Computed properties of CsRbSnClI5 (Imm2)

This crystal was modelled from Cs2SnClI5 (I4mm; itself made from Cs2SnI6 by substitution) by replacing 50% of the Cs by Rb in an ordered pattern.

Structure relaxed by PBEsol in the program GPAW. Also run on that structure: the hybrid r2SCANh (VASP). Relaxed separately: the machine-learned potential MACE-MPA-0 and r2SCAN (GPAW).

Computing times, on virtual CPUs of a shared server
Method | k-points | One run
PBEsol (GPAW) | 4×4×4 | 5.1 min on 2 CPUs
r2SCAN (GPAW) | 4×4×4 | 13 min on 8 CPUs
r2SCANh (VASP) | 3×3×3 | not given
MACE-MPA-0 | n/a | under 1 s on 1 CPU
One run is the wall time to compute the 9-atom cell from scratch, at fixed geometry with those k-points, plus any analysis of its bands, orbitals and charges, which differs between methods.

A machine-learned potential finds that this structure, once disturbed, distorts and gains at least 7 meV per atom. Spin-orbit coupling is left out of the properties listed below, though the crystal holds I. The formation energy's elemental references include the I2 molecule.

The crystal is orthorhombic, Imm2 (No. 44), with a = 8.100 Å, b = 8.140 Å, c = 11.212 Å. Its sites are Cl 2a (0, 0, 0.7751); Sn 2a (0, 0, 0.9950); I 8e (0.251, 0.251, 0.4957), 2a (0, 0, 0.2505); Rb 2b (1/2, 0, 0.2493); Cs 2b (0, 1/2, 0.2472). Sn has 1 Cl at 2.47 and 5 I at 2.86 Å.

Property | PBEsol | r2SCANh | MACE-MPA-0 | r2SCAN
Band gap (eV) | 0.13 | 1.01 | n/a | 0.64
Formation energy (eV/atom) | −1.185 | n/a | −1.152 | n/a
Volume per atom (Å³) | 41.07 | n/a | 45.65 | 43.57

The PBEsol gap is so narrow that the bands may be crossed or inverted.

At 0 K, PBEsol finds it unstable, with imaginary vibration at the zone centre (down to 27i cm⁻¹).